Crystal record: VSnAs2Cl2 (P2/m)

The starting structure is that of SnS2 (P-3m1), with half of the Sn replaced by V and S replaced by equal parts of As and Cl in one ordered arrangement.

Structure relaxed by rVV10 in our DFT code. Also run on that structure: the hybrid HSEsol (our DFT code), r2SCAN (our DFT code) and LDA (VASP).

Computing times, on virtual CPUs of a shared Intel Xeon (Granite Rapids) server
Method | k-points | One run
rVV10 (our DFT code) | 7×11×5 | 2 min on 4 CPUs
LDA (VASP) | 7×11×5 | not given
r2SCAN (our DFT code) | 7×11×5 | 3.1 min on 2 CPUs
HSEsol (our DFT code) | 4×6×3 | 3.2 min on 6 CPUs
One run is the wall time to compute the 6-atom cell from scratch, at fixed geometry with those k-points, plus any analysis of its bands, orbitals and charges, which differs between methods.

A machine-learned potential finds that this structure, once disturbed, distorts and gains at least 26 meV per atom. The density of states is a broadened average over interpolated bands, and can be 20% or more from the value at the Fermi level itself. Bulk VSnAs2Cl2 was computed with parallel spins. At its relaxed geometry under rVV10, the lower of two antiparallel starts ends within 15 meV per magnetic atom, so the true order is left open. The geometry comes from the rVV10 functional, which tends to make lattice constants too large, by up to about 3%.

data_VSnAs2Cl2
_symmetry_space_group_name_H-M 'P2/m'
_symmetry_Int_Tables_number 10
_cell_length_a 5.617
_cell_length_b 3.308
_cell_length_c 7.816
_cell_angle_alpha 90
_cell_angle_beta 109.64
_cell_angle_gamma 90
loop_
_atom_site_label
_atom_site_fract_x
_atom_site_fract_y
_atom_site_fract_z
Cl1 0.4902 0.5 0.1986
V1 0.5 0.5 0.5
As1 0.1353 0 0.406
Sn1 0 0 0

Property | Method and value
Formation energy (eV/atom) | rVV10 gives −0.541
Spin moment per atom (μB) | rVV10 gives 0.15, HSEsol gives 0.24, r2SCAN gives 0.24, LDA gives 0.08
Volume per atom (Å³) | rVV10 gives 22.80
Density of states at E_F (states/eV per atom) | rVV10 gives 0.56, r2SCAN gives 0.52, LDA gives 0.57

It has no band gap in rVV10. Local-orbital LDA in the program CP2K has no result, as it didn't converge within the allowed steps.